Nb2WSi3Ge3 (C2)

This crystal was built from Nb2WSi6 (C222) by replacing 50% of the Si by Ge in an ordered pattern.

r2SCAN: meta-GGA DFT (our DFT code), gave the structure
HSE06: hybrid DFT (our DFT code), relaxed for itself
PBEsol: plane-wave DFT (our DFT code), relaxed for itself
PET-OMAD-S: machine-learned potential, relaxed for itself

Computing times, on virtual CPUs of a shared AMD EPYC server
Method | k-points | One run
r2SCAN (our DFT code) | 7×7×5 | 96 s on 1 CPU
r2SCAN (VASP) | 7×7×5 | not given
PBEsol (our DFT code) | 7×7×5 | 77 s on 1 CPU
r2SCAN+SOC (our DFT code) | 7×7×5 | 3 min on 2 CPUs
mBEEF (VASP) | 7×7×5 | not given
HSE06 (our DFT code) | 7×7×5 | 2 min on 4 CPUs
HSEsol (our DFT code) | 7×7×5 | 2 min on 4 CPUs
PET-OMAD-S | n/a | under 1 s on 1 CPU
One run is the wall time to compute the 9-atom cell from scratch, at fixed geometry with those k-points, plus any analysis of its bands, orbitals and charges, which differs between methods.

HSE06 tends to make a metal's bands too wide and its moments too large, so a GGA is often nearer to measurement. The density of states is a broadened average over interpolated bands, and can be 20% or more from the value at the Fermi level itself.

The crystal is monoclinic (C2). Its primitive cell in POSCAR format:
Nb2WSi3Ge3
1.0
2.4098 -4.2104 -0.0006
2.4098 4.2104 -0.0006
-0.0015 0 6.6288
Si Ge Nb W
3 3 2 1
Direct
0.6629 0.3371 0
0.1769 0.3361 0.3304
0.6639 0.8231 0.6696
0.3365 0.6635 0
0.8221 0.6624 0.3318
0.3376 0.1779 0.6682
0.9989 0.4968 0.6662
0.5032 0.0011 0.3338
0.9981 0.0019 0

Property | r2SCAN | HSE06 | PBEsol | PET-OMAD-S
Formation energy (eV/atom) | −0.269 | −0.350 | −0.408 | −0.411
Volume per atom (Å³) | 14.95 | 14.81 | 14.76 | 14.76
Bulk modulus (GPa) | 181 | 191 | 185 | 169
Density of states within 0.4 eV of E_F (states/eV per atom) | 0.30 | 0.23 | 0.33 | n/a
Shear modulus (GPa) | 140 | 149 | 138 | 116
Debye temperature from elasticity (K) | 548 | 564 | 544 | 500

It has no band gap in r2SCAN, and the states at the Fermi level are mainly Nb d and W d. It has none in HSE06 or HSEsol either.

At 0 K, PBEsol finds no imaginary vibration at the zone centre. Its r2SCAN energy of mixing from Nb2WSi6 and Nb2WGe6 in the C222 structure is +28 meV/atom.